Relaxed structures: InGaO3

In InGaO3, every In atom was replaced by Al or Sc. Each began in the structure of InGaO3, and the atoms and the lattice relaxed within its symmetry.

AlGaO3 (R-3), relaxed in PBE (Quantum ESPRESSO):
{"group": "R-3", "cell": {"a": 4.934, "c": 13.41}, "sites": [["Al", "6c", 0, 0, 0.1511], ["Ga", "6c", 0, 0, 0.3594], ["O", "18f", 0.0109, 0.3102, 0.753]]}

ScGaO3 (R-3), relaxed in PBE (Quantum ESPRESSO):
{"group": "R-3", "cell": {"a": 5.213, "c": 13.989}, "sites": [["Ga", "6c", 0, 0, 0.3526], ["O", "18f", 0.0136, 0.7045, 0.2524], ["Sc", "6c", 0, 0, 0.1413]]}

ScGaO3 (R-3), held on the lattice of InGaO3, relaxed in PBE (Quantum ESPRESSO):
{"group": "R-3", "cell": {"a": 5.293, "c": 14.268}, "sites": [["Ga", "6c", 0, 0, 0.3526], ["O", "18f", 0.0125, 0.7037, 0.2525], ["Sc", "6c", 0, 0, 0.1418]]}
